Crystal record: PdNb2S4Te2 (C2/m)

This crystal was modelled from PdNb2S4Se2 (C2/m) by replacing Se by Te.

The geometry is from r2SCAN+D3(BJ) (our DFT code, 500 eV cutoff) under symmetry constraints. Values from the hybrid HSE06+D3(BJ) (our DFT code) and rVV10 (our DFT code) follow a separate relaxation.

Computing times, on virtual CPUs of a shared AMD EPYC server
Method | k-points | One run
r2SCAN+D3(BJ) (our DFT code) | 9×9×9 | 2.2 min on 2 CPUs
rVV10 (our DFT code) | 9×9×9 | 72 s on 2 CPUs
MGGAC (VASP) | 9×9×9 | not given
HSE06+D3(BJ) (our DFT code) | 9×9×9 | 71 s on 16 CPUs
One run is the wall time to compute the 9-atom cell from scratch, at fixed geometry with those k-points, plus any analysis of its bands, orbitals and charges, which differs between methods.

The formation energy's elemental references include the S8 molecule. HSE06+D3(BJ) (our DFT code): In tests on layered crystals, this functional made a layer's own lattice about 1% too small, and put the layers about 3% too close. HSE06+D3(BJ) tends to make a metal's bands too wide and its moments too large, so a GGA is often nearer to measurement. The density of states is a broadened average over interpolated bands, and can be 20% or more from the value at the Fermi level itself.

The crystal is monoclinic (C2/m). Its primitive cell in POSCAR format:
PdNb2S4Te2
1.0
-3.3222 0 0
1.6611 -6.4457 0.0742
1.6611 -2.1787 9.1407
S Te Nb Pd
4 2 2 1
Direct
0.8012 0.7263 0.876
0.1988 0.2737 0.124
0.6765 0.8002 0.5529
0.3235 0.1998 0.4471
0.0104 0.2766 0.7442
0.9896 0.7234 0.2558
0.6779 0.0615 0.2942
0.3221 0.9385 0.7058
0 0 0

Property | r2SCAN+D3(BJ) | HSE06+D3(BJ) | rVV10
Formation energy (eV/atom) | −0.863 | −0.888 | −0.760
Volume per atom (Å³) | 21.69 | 19.85 | 22.48
Bulk modulus (GPa) | n/a | n/a | 38
Density of states within 0.4 eV of E_F (states/eV per atom) | 0.22 | 0.16 | 0.27
Shear modulus (GPa) | n/a | n/a | 16

It has no band gap in r2SCAN+D3(BJ). It has none in HSE06+D3(BJ) either.

At 0 K, r2SCAN+D3(BJ) finds no imaginary vibration at the zone centre.